Relaxed structures: NiCu8Al3

In NiCu8Al3, one Cu atom in 32 (site 5 of 5) was replaced by Li or Au. All runs used one cell of 48 atoms, in which the atoms and the lattice relaxed.

NiCu8Al3 (C2), relaxed in r2SCAN:
{"group": "C2", "cell": {"a": 5.168, "b": 5.163, "c": 11.028, "beta": 103.36}, "sites": [["Al", "2a", 0, 0.9999, 0], ["Al", "4c", 0.1701, 0.4999, 0.3396], ["Cu", "2a", 0, 0.5002, 0], ["Cu", "2b", 0, 0.2501, 0.5], ["Cu", "4c", 0.1655, 0.7501, 0.8311], ["Cu", "4c", 0.1659, 0.2499, 0.8319], ["Cu", "4c", 0.1677, 0, 0.3352], ["Ni", "2b", 0, 0.7499, 0.5]]}

NiCu8Al3 (C2), relaxed in PBEsol:
{"group": "C2", "cell": {"a": 5.137, "b": 5.133, "c": 11.064, "beta": 103.26}, "sites": [["Al", "2a", 0, 0.9999, 0], ["Al", "4c", 0.17, 0.4999, 0.3394], ["Cu", "2a", 0, 0.5001, 0], ["Cu", "2b", 0, 0.2501, 0.5], ["Cu", "4c", 0.1656, 0.7501, 0.8313], ["Cu", "4c", 0.166, 0.2499, 0.832], ["Cu", "4c", 0.1676, 0, 0.3351], ["Ni", "2b", 0, 0.75, 0.5]]}

Li substituting for Cu (site 5 of 5) in NiCu8Al3 (C2), 1 in 32, relaxed in r2SCAN:
48
Lattice="-7.3305 -0.0037 -0.0084 0.0037 7.3305 0.0084 1.821 1.821 -10.6716" pbc="T T T"
Al -5.479 1.847 -10.678
Cu -3.674 1.822 -8.865
Cu -0.01 1.832 -8.891
Cu -5.506 3.653 -8.856
Cu -1.842 3.653 -8.852
Cu -3.673 5.485 -8.862
Cu -0.007 5.477 -8.888
Cu -5.497 7.317 -8.884
Cu -1.849 7.321 -8.881
Cu -5.508 1.816 -7.101
Cu -1.837 1.818 -7.092
Cu -5.506 5.492 -7.092
Cu -1.835 5.495 -7.097
Al -0.003 7.322 -7.077
Al -3.671 3.656 -7.04
Al -0.004 3.658 -7.033
Al -3.669 7.321 -7.033
Cu -3.67 1.824 -5.34
Cu -0.006 1.818 -5.342
Ni -5.503 3.656 -5.34
Ni -1.837 3.666 -5.335
Cu -3.661 5.49 -5.33
Cu -0.012 5.5 -5.332
Ni -5.508 7.321 -5.337
Ni -1.828 7.316 -5.332
Al -5.502 1.825 -3.64
Al -1.836 1.826 -3.639
Cu -3.662 3.662 -3.579
Cu -0.008 3.664 -3.579
Al -5.501 5.488 -3.639
Al -1.834 5.492 -3.586
Cu -3.661 7.321 -3.579
Cu -0.007 7.323 -3.566
Cu -3.668 1.827 -1.815
Cu -0.001 1.831 -1.81
Cu -5.499 3.659 -1.824
Cu -1.833 3.654 -1.788
Cu -3.674 5.494 -1.781
Cu 0.011 5.495 -1.775
Cu -5.495 7.326 -1.82
Cu -1.833 7.337 -1.783
Al -3.694 0.027 -0.004
Cu -5.497 1.83 -0.004
Cu -1.832 1.832 0
Al -7.298 3.631 -0.004
Al -3.693 3.633 -0.002
Cu -5.496 5.496 0
Li -1.83 5.497 0.004

Li substituting for Cu (site 5 of 5) in NiCu8Al3 (C2), 1 in 32, relaxed in PBEsol:
48
Lattice="-7.2969 -0.0035 -0.0077 0.0035 7.2969 0.0077 1.8136 1.8136 -10.6851" pbc="T T T"
Al -5.456 1.837 -10.691
Cu -3.656 1.814 -8.878
Cu -0.009 1.824 -8.902
Cu -5.479 3.638 -8.87
Cu -1.833 3.637 -8.866
Cu -3.655 5.461 -8.875
Cu -0.006 5.453 -8.899
Cu -5.471 7.285 -8.895
Cu -1.839 7.288 -8.892
Cu -5.482 1.809 -7.111
Cu -1.828 1.811 -7.102
Al -3.653 3.64 -7.052
Cu -5.48 5.467 -7.103
Cu -1.826 5.469 -7.107
Al -0.003 7.289 -7.087
Al -0.004 3.642 -7.045
Al -3.651 7.288 -7.045
Cu -3.653 1.817 -5.346
Cu -0.006 1.811 -5.349
Ni -5.477 3.64 -5.346
Ni -1.828 3.649 -5.34
Cu -3.644 5.466 -5.336
Cu -0.011 5.475 -5.339
Ni -5.482 7.288 -5.345
Ni -1.819 7.283 -5.339
Al -5.477 1.816 -3.641
Al -1.828 1.818 -3.64
Cu -3.646 3.646 -3.582
Cu -0.007 3.647 -3.582
Al -5.475 5.464 -3.64
Al -1.825 5.467 -3.591
Cu -3.644 7.288 -3.583
Cu -0.006 7.29 -3.571
Cu -3.651 1.819 -1.814
Cu 0 1.822 -1.81
Cu -5.474 3.643 -1.823
Cu -1.824 3.638 -1.79
Cu -3.657 5.469 -1.783
Cu 0.011 5.47 -1.778
Cu -5.471 7.293 -1.819
Cu -1.824 7.303 -1.785
Al -3.675 0.024 -0.004
Cu -5.472 1.822 -0.004
Cu -1.824 1.824 0
Al -7.268 3.618 -0.004
Al -3.673 3.619 -0.002
Cu -5.471 5.471 0
Li -1.822 5.472 0.004

Au substituting for Cu (site 5 of 5) in NiCu8Al3 (C2), 1 in 32, relaxed in r2SCAN:
48
Lattice="-7.3236 -0.0037 -0.0079 0.0037 7.3236 0.0079 1.8197 1.8197 -10.7953" pbc="T T T"
Al -5.47 1.849 -10.801
Cu -3.671 7.31 -10.794
Cu -3.67 1.827 -8.973
Cu -5.493 3.651 -8.966
Cu -1.847 3.652 -8.963
Cu -3.668 5.474 -8.971
Cu -0.008 1.87 -8.928
Cu -0.007 5.435 -8.925
Cu -5.451 7.312 -8.918
Cu -1.885 7.313 -8.915
Cu -5.495 1.826 -7.17
Cu -1.842 1.827 -7.163
Cu -5.494 5.477 -7.163
Cu -1.84 5.479 -7.159
Al -3.664 3.654 -7.121
Al -0.006 3.655 -7.104
Al -3.663 7.314 -7.104
Al -0.004 7.315 -7.114
Cu -3.67 1.826 -5.402
Cu -0.003 1.823 -5.401
Ni -5.494 3.65 -5.402
Ni -1.836 3.656 -5.392
Cu -3.663 5.483 -5.395
Cu -0.005 5.489 -5.394
Ni -5.496 7.316 -5.403
Ni -1.832 7.315 -5.394
Al -5.498 1.82 -3.682
Al -1.834 1.823 -3.692
Al -5.496 5.485 -3.692
Al -1.832 5.487 -3.673
Cu -3.67 3.651 -3.633
Cu 0.003 3.654 -3.632
Cu -3.668 7.321 -3.633
Cu 0.005 7.323 -3.628
Cu -1.832 3.611 -1.877
Cu -3.71 5.488 -1.867
Cu 0.049 5.49 -1.863
Cu -1.83 7.369 -1.872
Cu -3.671 1.826 -1.83
Cu 0.006 1.828 -1.825
Cu -5.494 3.649 -1.838
Cu -5.492 7.327 -1.832
Al -3.696 0.032 -0.004
Cu -5.492 1.829 -0.004
Cu -1.831 1.831 -0.001
Al -7.288 3.624 -0.004
Al -3.693 3.626 -0.003
Au -1.829 5.493 0.004

Au substituting for Cu (site 5 of 5) in NiCu8Al3 (C2), 1 in 32, relaxed in PBEsol:
48
Lattice="-7.2841 -0.0025 -0.0064 0.0025 7.2841 0.0064 1.8119 1.8119 -10.8237" pbc="T T T"
Al -5.438 1.843 -10.828
Cu -3.65 7.273 -10.822
Cu -3.648 1.819 -8.998
Cu -0.007 1.86 -8.955
Cu -5.462 3.633 -8.991
Cu -1.836 3.634 -8.988
Cu -3.648 5.446 -8.996
Cu -0.006 5.409 -8.952
Cu -5.422 7.275 -8.946
Cu -1.873 7.276 -8.944
Cu -5.465 1.818 -7.19
Cu -1.83 1.819 -7.183
Cu -5.464 5.45 -7.184
Cu -1.829 5.451 -7.181
Al -3.644 3.636 -7.142
Al -0.005 3.637 -7.127
Al -3.644 7.276 -7.127
Al -0.004 7.277 -7.139
Cu -3.649 1.817 -5.415
Cu -0.003 1.814 -5.414
Ni -5.465 3.633 -5.415
Ni -1.826 3.637 -5.407
Cu -3.643 5.455 -5.409
Cu -0.005 5.46 -5.409
Ni -5.466 7.278 -5.417
Ni -1.822 7.277 -5.409
Al -5.467 1.813 -3.689
Al -1.824 1.815 -3.697
Al -5.466 5.457 -3.697
Al -1.822 5.459 -3.679
Cu -3.649 3.634 -3.64
Cu 0.002 3.635 -3.64
Cu -3.647 7.283 -3.64
Cu 0.004 7.284 -3.636
Cu -1.822 3.593 -1.877
Cu -3.689 5.46 -1.869
Cu 0.046 5.461 -1.865
Cu -1.821 7.328 -1.873
Cu -3.651 1.817 -1.833
Cu 0.007 1.819 -1.828
Cu -5.465 3.631 -1.839
Cu -5.463 7.289 -1.835
Al -3.676 0.033 -0.003
Cu -5.463 1.819 -0.003
Cu -1.821 1.821 -0.001
Al -7.249 3.605 -0.003
Al -3.674 3.607 -0.002
Au -1.82 5.463 0.003
